Crystal record: PtIrCu2 (Fm-3m)

PtIrCu2 was derived from PtAgCu2 (Fm-3m) by replacing Ag by Ir.

Method
Our DFT code relaxed the cell in r2SCAN, with our DFT code's soft PAW datasets, plane waves to 500 eV, Gaussian smearing of 0.1 eV. That geometry also served for PBEsol+SOC (VASP). A copy was also relaxed with the hybrid HSE06 (our DFT code) and PBEsol (our DFT code).

Computing times, on virtual CPUs of a shared AMD EPYC server
Method | k-points | One run
r2SCAN (our DFT code) | 10×10×10 | 32 s on 1 CPU
r2SCAN (VASP) | 10×10×10 | not given
PBEsol (our DFT code) | 10×10×10 | 14 s on 1 CPU
PBEsol+SOC (VASP) | 10×10×10 | not given
r2SCAN (our DFT code, second run) | 10×10×10 | 22 s on 1 CPU
MS1 (VASP) | 10×10×10 | not given
HSE06 (our DFT code) | 8×8×8 | 28 s on 6 CPUs
One run is the wall time to compute the 4-atom cell from scratch, at fixed geometry with those k-points, plus any analysis of its bands, orbitals and charges, which differs between methods.

A machine-learned potential finds that this structure, once disturbed, distorts and gains at least 35 meV per atom. r2SCAN tends to overstate a metal's moments. The Fermi velocity is from interpolated bands, which at times puts it 10 to 20% too low. HSE06 tends to make a metal's bands too wide and its moments too large, so a GGA is often nearer to measurement. The density of states is a broadened average over interpolated bands, and can be 20% or more from the value at the Fermi level itself. The spins were started parallel, and another order may lie lower.

Structure
The crystal is cubic (Fm-3m). Its primitive cell in fractional coordinates:
a, b, c = 4.204, 4.204, 4.204 Å; α, β, γ = 60°, 60°, 60°
Cu 0.25 0.25 0.25
Cu 0.75 0.75 0.75
Ir 0.5 0.5 0.5
Pt 0 0 0

Stability
At 0 K, r2SCAN finds no imaginary vibration at the zone centre, though PBEsol finds almost no stiffness against one strain. In r2SCAN it is unstable against its elements.

Properties
Property | Method and value
Formation energy (eV/atom) | r2SCAN gives 0.128, HSE06 gives 0.164, PBEsol gives 0.162
Spin moment per atom (μB) | r2SCAN gives 0.33, HSE06 gives 0.42, PBEsol gives 0.15, PBEsol+SOC gives 0.03
Volume per atom (Å³) | r2SCAN gives 13.14, HSE06 gives 13.23, PBEsol gives 12.94
Density of states at E_F (states/eV per atom) | r2SCAN gives 1.19, HSE06 gives 0.82, PBEsol gives 1.65, PBEsol+SOC gives 1.56
Highest phonon at Γ (cm⁻¹) | r2SCAN gives 228, HSE06 gives 221, PBEsol gives 236
Mean Fermi velocity (10⁵ m/s) | r2SCAN gives 2.9, PBEsol gives 2.5

It has no band gap in r2SCAN, and the states at the Fermi level are mainly Ir d, Cu d and Pt d. It has none in HSE06 either.